Orthorhombic Pb3Ge2Si from first principles

This crystal was modelled from Sn3Ge2Si (Imm2; itself made from Ge by substitution) by replacing Sn by Pb.

How was it computed?
We optimised the atoms and lattice with plane-wave r2SCAN, keeping the symmetry. For comparison we relaxed it with PBEsol and the machine-learned potential PET-MAD-S 1.6.

Computing times, on virtual CPUs of a shared AMD EPYC server
Method | k-points | One run
r2SCAN | 10×10×10 | 1.8 min on 2 CPUs
PBEsol | 10×10×10 | 2 min on 1 CPU
HSE06 | 10×10×10 | 91 s on 16 CPUs
PET-MAD-S 1.6 | n/a | under 1 s on 1 CPU
One run is the wall time to compute the 6-atom cell from scratch, at fixed geometry with those k-points, plus any analysis of its bands, orbitals and charges, which differs between methods.

The density of states is a broadened average over interpolated bands, and can be 20% or more from the value at the Fermi level itself.

Where are the atoms?
{"space_group": "Imm2 (No. 44)", "abc_angstrom": [4.451, 13.213, 6.322], "angles": [90, 90, 90], "sites": [["Si", "2b", 0, 0.5, 0.2179], ["Ge", "4d", 0, 0.3455, 0.0188], ["Pb", "4d", 0, 0.1741, 0.2658], ["Pb", "2a", 0, 0, 0.963]]}

What is known of its stability?
At 0 K, PBEsol finds no imaginary vibration at the zone centre. In r2SCAN it is unstable against its elements.

What does the calculation predict?
Property | r2SCAN | PBEsol | PET-MAD-S 1.6
Formation energy (eV/atom) | 0.220 | 0.280 | 0.219
Volume per atom (Å³) | 30.98 | 30.66 | 31.17
Bulk modulus (GPa) | n/a | 43 | 45
Density of states at E_F (states/eV per atom) | 0.12 | 0.14 | n/a
Shear modulus (GPa) | n/a | 21 | 21
Debye temperature from elasticity (K) | n/a | 180 | 183
Highest phonon at Γ (cm⁻¹) | n/a | 349 | 358

It has no band gap in r2SCAN, and the states at the Fermi level are mainly Pb p and Ge p. It has none in HSE06 either.